Trigonal CaLa2Hf from first principles

CaLa2Hf was modelled from CaLa2Zr (P-3m1; itself made from LaY by substitution) by replacing Zr by Hf.

PBE: plane-wave DFT (VASP), gave the structure
PET-OMAD-S: machine-learned potential, relaxed for itself

Computing times, on virtual CPUs of a shared server
Method | k-points | One run
PBE (VASP) | 12×12×3 | 2.2 min on 1 CPU
PET-OMAD-S | n/a | under 1 s on 1 CPU
One run is the wall time to compute the 4-atom cell from scratch, at fixed geometry with those k-points, plus any analysis of its bands, orbitals and charges, which differs between methods.

A machine-learned potential finds that this structure, once disturbed, distorts and gains at least 19 meV per atom. The density of states is a broadened average over interpolated bands, and can be 20% or more from the value at the Fermi level itself. The Fermi velocity is from interpolated bands, which at times puts it 10 to 20% too low.

data_CaLa2Hf
_symmetry_space_group_name_H-M 'P-3m1'
_symmetry_Int_Tables_number 164
_cell_length_a 3.557
_cell_length_b 3.557
_cell_length_c 12.215
_cell_angle_alpha 90
_cell_angle_beta 90
_cell_angle_gamma 120
loop_
_atom_site_label
_atom_site_fract_x
_atom_site_fract_y
_atom_site_fract_z
Ca1 0 0 0.5
Hf1 0 0 0
La1 0.6667 0.3333 0.2189

Formation energy (eV/atom): PBE gives 0.206, PET-OMAD-S gives 0.205
Volume per atom (Å³): PBE gives 33.46, PET-OMAD-S gives 31.58
Density of states at E_F (states/eV per atom): PBE gives 1.28
Highest phonon at Γ (cm⁻¹): PET-OMAD-S gives 123
Mean Fermi velocity (10⁵ m/s): PBE gives 2.6

It has no band gap in PBE, and the states at the Fermi level are mainly La d and Hf d. PBE in the program GPAW has no result, as it didn't converge within the allowed steps. r2SCAN in the program GPAW has no result, as it didn't converge within the allowed steps.

At 0 K, local-orbital optB88-vdW in the program CP2K finds no imaginary vibration at the zone centre, though PET-OMAD-S finds it unstable against strain. In PBE it is unstable against its elements.